Relaxed structures: NbV2P

In NbV2P, every P atom was replaced by As or Sb. Each began in the structure of NbV2P, and the atoms and the lattice relaxed within its symmetry.

NbV2As (Cmcm), relaxed in PBEsol (GPAW):
{"group": "Cmcm", "cell": {"a": 3.343, "b": 9.403, "c": 7.479}, "sites": [["As", "4c", 0, 0.2459, 0.75], ["Nb", "4c", 0, 0.0374, 0.25], ["V", "8f", 0, 0.3608, 0.0523]]}

NbV2Sb (Cmcm), relaxed in PBEsol (GPAW):
{"group": "Cmcm", "cell": {"a": 3.324, "b": 10.456, "c": 7.666}, "sites": [["Nb", "4c", 0, 0.0265, 0.75], ["Sb", "4c", 0, 0.248, 0.25], ["V", "8f", 0, 0.3891, 0.5451]]}

NbV2As (Cmcm), held on the lattice of NbV2P, relaxed in r2SCAN (VASP):
{"group": "Cmcm", "cell": {"a": 3.3, "b": 9.225, "c": 7.354}, "sites": [["As", "4c", 0, 0.2455, 0.25], ["Nb", "4c", 0, 0.038, 0.75], ["V", "8f", 0, 0.3603, 0.5518]]}

NbV2As (Cmcm), held on the lattice of NbV2P, relaxed in PBEsol (GPAW):
{"group": "Cmcm", "cell": {"a": 3.284, "b": 9.164, "c": 7.319}, "sites": [["As", "4c", 0, 0.245, 0.75], ["Nb", "4c", 0, 0.0392, 0.25], ["V", "8f", 0, 0.3619, 0.0516]]}
